Relaxed structures: CdS

In CdS, one Cd atom in 16 was replaced by Ca or Ir. All runs used one cell of 32 atoms, in which the atoms and the lattice relaxed.

Ca substituting for Cd in CdS (F-43m), 1 in 16, relaxed in HSE06:
{"group": "I-43m", "cell": {"a": 11.821}, "sites": [["Ca", "2a", 0, 0, 0], ["Cd", "6b", 0, 0, 0.5], ["Cd", "24g", 0.0009, 0.2523, 0.2523], ["S", "8c", 0.1314, 0.1314, 0.1314], ["S", "24g", 0.1238, 0.1238, 0.626]]}

Ca substituting for Cd in CdS (F-43m), 1 in 16, relaxed in PBEsol:
{"group": "I-43m", "cell": {"a": 11.698}, "sites": [["Ca", "2a", 0, 0, 0], ["Cd", "6b", 0, 0, 0.5], ["Cd", "24g", 0.0007, 0.2523, 0.2523], ["S", "8c", 0.1316, 0.1316, 0.1316], ["S", "24g", 0.1237, 0.1237, 0.626]]}

Ca substituting for Cd in CdS (F-43m), 1 in 16, relaxed in r2SCAN:
{"group": "I-43m", "cell": {"a": 11.806}, "sites": [["Ca", "2a", 0, 0, 0], ["Cd", "6b", 0, 0, 0.5], ["Cd", "24g", 0.0008, 0.2524, 0.2524], ["S", "8c", 0.1314, 0.1314, 0.1314], ["S", "24g", 0.1237, 0.1237, 0.6261]]}

Ca substituting for Cd in CdS (F-43m), 1 in 16, relaxed in r2SCAN+rVV10:
{"group": "I-43m", "cell": {"a": 11.751}, "sites": [["Ca", "2a", 0, 0, 0], ["Cd", "6b", 0, 0, 0.5], ["Cd", "24g", 0.0007, 0.2524, 0.2524], ["S", "8c", 0.1315, 0.1315, 0.1315], ["S", "24g", 0.1237, 0.1237, 0.626]]}

Ir substituting for Cd in CdS (F-43m), 1 in 16, spin-polarized, relaxed in HSE06:
{"group": "I-43m", "cell": {"a": 11.721}, "sites": [["Cd", "6b", 0, 0, 0.5], ["Cd", "24g", 0.0001, 0.2479, 0.2479], ["Ir", "2a", 0, 0, 0], ["S", "8c", 0.1178, 0.1178, 0.1178], ["S", "24g", 0.1246, 0.374, 0.374]]}

Ir substituting for Cd in CdS (F-43m), 1 in 16, spin-polarized, relaxed in PBEsol:
{"group": "I-43m", "cell": {"a": 11.594}, "sites": [["Cd", "6b", 0, 0, 0.5], ["Cd", "24g", 0.001, 0.2478, 0.2478], ["Ir", "2a", 0, 0, 0], ["S", "8c", 0.1158, 0.1158, 0.1158], ["S", "24g", 0.125, 0.3741, 0.3741]]}

Ir substituting for Cd in CdS (F-43m), 1 in 16, spin-polarized, relaxed in r2SCAN:
{"group": "I-43m", "cell": {"a": 11.701}, "sites": [["Cd", "6b", 0, 0, 0.5], ["Cd", "24g", 0.0006, 0.2478, 0.2478], ["Ir", "2a", 0, 0, 0], ["S", "8c", 0.1172, 0.1172, 0.1172], ["S", "24g", 0.1247, 0.3741, 0.3741]]}

Ir substituting for Cd in CdS (F-43m), 1 in 16, spin-polarized, relaxed in r2SCAN+rVV10:
{"group": "I-43m", "cell": {"a": 11.648}, "sites": [["Cd", "6b", 0, 0, 0.5], ["Cd", "24g", 0.0007, 0.2478, 0.2478], ["Ir", "2a", 0, 0, 0], ["S", "8c", 0.1172, 0.1172, 0.1172], ["S", "24g", 0.1248, 0.3741, 0.3741]]}
